Relaxed structures: Ni2GeSi

A uniaxial stress strained Ni2GeSi along [001]. Positive strain is tensile. Indices refer to the conventional cell of the ordered crystal (Pmn21). The atoms and the rest of the lattice relaxed, so that the only stress is the imposed one.

Ni2GeSi (Pmn21), -0.75% uniaxial strain along [001], relaxed in PBEsol (VASP):
{"group": "Pmn2_1", "cell": {"a": 3.409, "b": 5.235, "c": 5.572}, "sites": [["Ge", "2a", 0, 0.9346, 0.4113], ["Ni", "2a", 0, 0.2705, 0.6865], ["Ni", "2a", 0, 0.7474, 0.8127], ["Si", "2a", 0, 0.4333, 0.0896]]}

Ni2GeSi (Pmn21), +0.75% uniaxial strain along [001], relaxed in PBEsol (VASP):
{"group": "Pmn2_1", "cell": {"a": 3.369, "b": 5.244, "c": 5.656}, "sites": [["Ge", "2a", 0, 0.9355, 0.4148], ["Ni", "2a", 0, 0.2697, 0.6875], ["Ni", "2a", 0, 0.7464, 0.8115], ["Si", "2a", 0, 0.4342, 0.0862]]}

Ni2GeSi (Pmn21), +1.5% uniaxial strain along [001], relaxed in PBEsol (VASP):
{"group": "Pmn2_1", "cell": {"a": 3.347, "b": 5.251, "c": 5.699}, "sites": [["Ge", "2a", 0, 0.936, 0.4166], ["Ni", "2a", 0, 0.2693, 0.688], ["Ni", "2a", 0, 0.7458, 0.811], ["Si", "2a", 0, 0.4346, 0.0845]]}

Ni2GeSi (Pmn21), +1.5% uniaxial strain along [001], other dimensions held, relaxed in PBEsol (VASP):
{"group": "Pmn2_1", "cell": {"a": 3.393, "b": 5.234, "c": 5.699}, "sites": [["Ge", "2a", 0, 0.9359, 0.4147], ["Ni", "2a", 0, 0.2689, 0.6887], ["Ni", "2a", 0, 0.7462, 0.8103], ["Si", "2a", 0, 0.4353, 0.0863]]}
